Cs3KNiO4 (Cm)

This crystal was built from Rb4NiO4 (C2/m) by replacing Rb by Cs, then replacing 25% of the Cs by K in an ordered pattern.

VASP relaxed the cell in HSE06, with PBE PAW potentials (O, K_sv, Ni, Cs_sv), a 520 eV cutoff, Gaussian smearing of 0.1 eV, 25% exact exchange screened at 0.2 1/Å, and energies, forces and stresses corrected to twice the k-points along each axis by r2SCAN's change. A copy was also relaxed with r2SCAN (VASP) and the machine-learned potential PET-OMat-S.

Computing times, on virtual CPUs of a shared Intel Xeon server
Method | k-points | One run
HSE06 (VASP) | 3×3×2 | 11 min on 16 CPUs
r2SCAN (VASP) | 6×6×5 | 6.1 min on 16 CPUs
PET-OMat-S | n/a | under 1 s on 1 CPU
One run is the wall time to compute the 9-atom cell from scratch, at fixed geometry with those k-points, plus any analysis of its bands, orbitals and charges, which differs between methods. Semilocal runs correct the energies, forces and stresses of HSE06 (VASP) for a coarse k-mesh, and a single run's time leaves them out.

The HSE06 k-mesh is coarse, which can put its gap about 0.1 eV off. The spins were started parallel, and another order may lie lower.

Property | HSE06 | r2SCAN | PET-OMat-S
Band gap (eV) | 1.54 | 0.29 | n/a
Formation energy (eV/atom) | −1.020 | −1.218 | n/a
Spin moment per atom (μB) | 0.22 | 0.22 | n/a
Volume per atom (Å³) | 23.12 | 22.44 | 24.56
Bulk modulus (GPa) | n/a | n/a | 21

PBEsol+DMFT in the program w2dynamics has no result, as its Monte Carlo chains stayed in different states.

At 0 K, PET-OMat-S finds no imaginary vibration in a supercell of 72 atoms. Its HSE06 energy of mixing from Cs4NiO4 and K4NiO4 in the C2/m structure is +6 meV/atom.

The crystal is monoclinic, Cm (No. 8), with a = 10.373 Å, b = 6.514 Å, c = 6.812 Å, β = 115.3°. Its sites are O 4b (0.3949, 0.306, 0.816), 4b (0.1190, 0.196, 0.174); Ni 2a (0.0063, 0, 0.994); K 2a (0.7849, 0, 0.442); Cs 2a (0.1757, 0, 0.572), 2a (0.6145, 0, 0.855), 2a (0.3909, 0, 0.158).